Computed properties of CdGeI4 (Pm)

The starting structure is that of CdI2 (P3m1), with half of the Cd replaced by Ge in one ordered arrangement.

How was it computed?
We optimised the atoms and lattice with plane-wave PBE+D3(BJ) in VASP, keeping the symmetry. We then ran the hybrid HSE06@PBE (GPAW) and r2SCAN+rVV10 (VASP) on the result.

Computing times, on virtual CPUs of a shared server
Method | k-points | One run
PBE+D3(BJ) (VASP) | 3×5×1 | not given
r2SCAN+rVV10 (VASP) | 3×5×1 | not given
HSE06@PBE (GPAW) | 2×3×1 | 73 s on 6 CPUs
One run is the wall time to compute the 18-atom cell from scratch, at fixed geometry with those k-points, plus any analysis of its bands, orbitals and charges, which differs between methods.

The HSE06@PBE k-mesh misses a band edge, which was reached by a step of 0.74 eV along the PBE+D3(BJ) bands. Spin-orbit coupling is left out of the properties listed below, though the crystal holds I. The formation energy's elemental references include the I2 molecule. A review of the runs doubts the band gap from HSE06@PBE (GPAW), as the step to a band edge, which was taken from another method's bands, may not hold here.

Where are the atoms?
The crystal is monoclinic (Pm). Its primitive cell in fractional coordinates:
a, b, c = 7.296, 4.235, 20.594 Å; α, β, γ = 90°, 90.08°, 90°
Ge 0.999 0 0.9167
Ge 0.8323 0.5 0.5831
Ge 0.8349 0.5 0.2503
Cd 0.4988 0.5 0.9167
Cd 0.3325 0 0.5832
Cd 0.335 0 0.2502
I 0.0003 0 0.3357
I 0.6705 0 0.1649
I 0.6646 0 0.8318
I 0.9974 0 0.6683
I 0.8346 0.5 0.0019
I 0.6674 0 0.4977
I 0.5012 0.5 0.3351
I 0.1692 0.5 0.1653
I 0.1635 0.5 0.8313
I 0.4987 0.5 0.6681
I 0.3336 0 0.0017
I 0.1665 0.5 0.4983

What does the calculation predict?
Property | PBE+D3(BJ) | HSE06@PBE | r2SCAN+rVV10
Band gap (eV) | 1.81 | 2.57 | 2.12
Formation energy (eV/atom) | −0.747 | n/a | n/a
Volume per atom (Å³) | 35.35 | n/a | n/a
Harmonic-mean electron mass (m_e) | 0.627 | n/a | 0.650

In PBE+D3(BJ) the gap is indirect; the valence edge is mainly I p and Ge s; the conduction edge is mainly Cd s and I p.